Orthorhombic LiAg2Br3 from first principles

The starting structure is that of AgBr (Fm-3m), with 1/3 of the Ag replaced by Li in one ordered arrangement.

PBEsol: plane-wave DFT (GPAW), gave the structure
HSE06: hybrid DFT (VASP), at the PBEsol geometry
PET-OMat-S: machine-learned potential, relaxed for itself
PBE: plane-wave DFT (VASP), at the PBEsol geometry

Computing times, on virtual CPUs of a shared server
Method | k-points | One run
PBEsol (GPAW) | 5×5×4 | 3.3 min on 4 CPUs
PBE (VASP) | 5×5×4 | not given
HSE06 (VASP) | 3×3×2 | not given
PET-OMat-S | n/a | under 1 s on 1 CPU
One run is the wall time to compute the 12-atom cell from scratch, at fixed geometry with those k-points, plus any analysis of its bands, orbitals and charges, which differs between methods.

The HSE06 k-mesh misses a band edge, which was reached by a step of 0.10 eV along the PBEsol bands. The formation energy's elemental references include the Br2 molecule.

The crystal is orthorhombic, Cmmm (No. 65), with a = 5.633 Å, b = 16.917 Å, c = 5.635 Å. Its sites are Li 4i (0, 0.3337, 0); Br 4j (0, 0.3344, 1/2), 4i (0, 0.1706, 0), 2b (0, 1/2, 0), 2d (0, 0, 1/2); Ag 2a (0, 0, 0), 2c (0, 1/2, 1/2), 4j (0, 0.1676, 1/2). Li has 6 Br at 2.76 to 2.82 Å; Ag has 6 Br at 2.80 to 2.89 Å.

At 0 K, PBEsol finds no imaginary vibration at the zone centre, though PET-OMat-S finds it unstable, with imaginary vibration at the zone centre (down to 37i cm⁻¹).

Property | Method and value
Band gap (eV) | PBEsol gives 0.71, HSE06 gives 2.25, PBE gives 0.89
Formation energy (eV/atom) | PBEsol gives −0.802, PET-OMat-S gives −0.828
Volume per atom (Å³) | PBEsol gives 22.37, PET-OMat-S gives 24.06
Bulk modulus (GPa) | PBEsol gives 45
Harmonic-mean electron mass (m_e) | PBEsol gives 0.211, PBE gives 0.220
Long-wavelength refractive index | PBE gives 2.29
Shear modulus (GPa) | PBEsol gives 12

In PBEsol the gap is indirect; the valence edge is mainly Ag d and Br p; the conduction edge is mainly Ag s and Br s.